Computed properties of Au2InGaO4 (Pnnm)

Au2InGaO4 was modelled from Cu2InGaO4 (Pnnm; itself made from CuInO2 by substitution) by replacing Cu by Au.

Method
Structure relaxed by r2SCAN in our DFT code. Also run on that structure: the hybrid HSE06 (VASP). Relaxed separately: PBEsol (our DFT code).

Computing times, on virtual CPUs of a shared AMD EPYC server
Method | k-points | One run
r2SCAN (our DFT code) | 4×2×8 | 73 s on 1 CPU
PBEsol (our DFT code) | 4×2×8 | 52 s on 1 CPU
TM (VASP) | 4×2×8 | not given
SCAN (VASP) | 4×2×8 | not given
B1WC (VASP) | 3×1×4 | not given
HSE06 (VASP) | 3×1×4 | not given
One run is the wall time to compute the 16-atom cell from scratch, at fixed geometry with those k-points, plus any analysis of its bands, orbitals and charges, which differs between methods.

For the thermal conductivity, force constants were fitted to randomly displaced supercells, with k-meshes of their own, for the phonons' Boltzmann equation with three-phonon, four-phonon and isotope scattering. The crystal is perfect, ordered and at its 0 K volume, and conduction and scattering by electrons are left out. With r2SCAN or PBEsol, half of about 90 measured crystals came within a fifth and nine in ten within a factor of 2, not counting the softest and most anharmonic, for which no value is given. A random alloy can conduct several times less than an ordered one, and tens of times less if its masses differ widely. A learned potential lacks long-range dipole forces, and is typically 10 to 25% from DFT.

Structure
Orthorhombic, Pnnm (No. 58), with a = 5.490 Å, b = 12.316 Å, c = 3.151 Å
O 4g (0.352, 0.5816, 0), 4g (0.691, 0.0832, 0)
Au 4g (0.671, 0.2514, 0)
Ga 2a (0, 0, 0)
In 2c (0, 1/2, 0)

Properties
Band gap (eV): r2SCAN gives 0.23, HSE06 gives 1.07, PBEsol gives 0.00
Formation energy (eV/atom): r2SCAN gives −1.226, PBEsol gives −1.088
Volume per atom (Å³): r2SCAN gives 13.32, PBEsol gives 13.22
Mean lattice thermal conductivity at 300 K (W/(m K)): r2SCAN gives 13.3

The r2SCAN gap is so narrow that the bands may be crossed or inverted.

Stability
At 0 K, r2SCAN finds no imaginary vibration at the zone centre.